Relaxed structures: MnAu2Sn6

Films of MnAu2Sn6 with (001) faces were cut to different thicknesses. Each has the bulk's composition, and bare surfaces. Indices refer to the conventional cell of the ordered crystal (Immm). On the cubic axes of the simpler crystal in which Mn and Au aren't told apart, (001) is of the type {110}. The in-plane lattice was held at the bulk's, and all atoms relaxed.

MnAu2Sn6 (Immm), spin-polarized, relaxed in PBEsol:
{"group": "Immm", "cell": {"a": 4.516, "b": 6.57, "c": 14.261}, "sites": [["Au", "4i", 0, 0, 0.3313], ["Mn", "2a", 0, 0, 0], ["Sn", "4h", 0, 0.2542, 0.5], ["Sn", "8l", 0, 0.2378, 0.1604]]}

The (001) surface of MnAu2Sn6 (Immm), 7.1 Å film, spin-polarized, relaxed in PBEsol:
9
Lattice="6.5703 0 0 0 4.5163 0 0 0 17.8112" pbc="T T F"
Sn 1.741 2.258 6.574
Sn 4.829 2.258 6.574
Au 0 0 6.728
Sn 1.773 0 8.906
Sn 4.797 0 8.906
Mn 3.285 2.258 8.906
Au 0 0 11.083
Sn 1.741 2.258 11.237
Sn 4.829 2.258 11.237

The (001) surface of MnAu2Sn6 (Immm), 14.3 Å film, spin-polarized, relaxed in PBEsol:
18
Lattice="6.5703 0 0 0 4.5163 0 0 0 24.9424" pbc="T T F"
Au 0 0 6.745
Sn 1.759 2.258 6.662
Sn 4.811 2.258 6.662
Sn 1.758 0 8.943
Sn 4.812 0 8.943
Mn 3.285 2.258 9.037
Au 0 0 11.212
Sn 1.714 2.258 11.259
Sn 4.856 2.258 11.259
Sn 1.571 0 13.683
Sn 4.999 0 13.683
Au 3.285 2.258 13.731
Mn 0 0 15.905
Sn 1.527 2.258 16
Sn 5.043 2.258 16
Au 3.285 2.258 18.198
Sn 1.526 0 18.28
Sn 5.044 0 18.28

The (001) surface of MnAu2Sn6 (Immm), 21.4 Å film, spin-polarized, relaxed in PBEsol:
27
Lattice="6.5703 0 0 0 4.5163 0 0 0 32.0736" pbc="T T F"
Sn 1.754 2.258 6.639
Sn 4.816 2.258 6.639
Au 0 0 6.736
Sn 1.746 0 8.941
Sn 4.824 0 8.941
Mn 3.285 2.258 9.015
Au 0 0 11.244
Sn 1.713 2.258 11.246
Sn 4.858 2.258 11.246
Sn 1.564 0 13.74
Sn 5.007 0 13.74
Au 3.285 2.258 13.669
Mn 0 0 16.037
Sn 1.599 2.258 16.037
Sn 4.971 2.258 16.037
Sn 1.564 0 18.334
Sn 5.007 0 18.334
Au 3.285 2.258 18.405
Au 0 0 20.829
Sn 1.713 2.258 20.828
Sn 4.858 2.258 20.828
Sn 1.746 0 23.133
Sn 4.824 0 23.133
Mn 3.285 2.258 23.058
Au 0 0 25.338
Sn 1.754 2.258 25.435
Sn 4.816 2.258 25.435
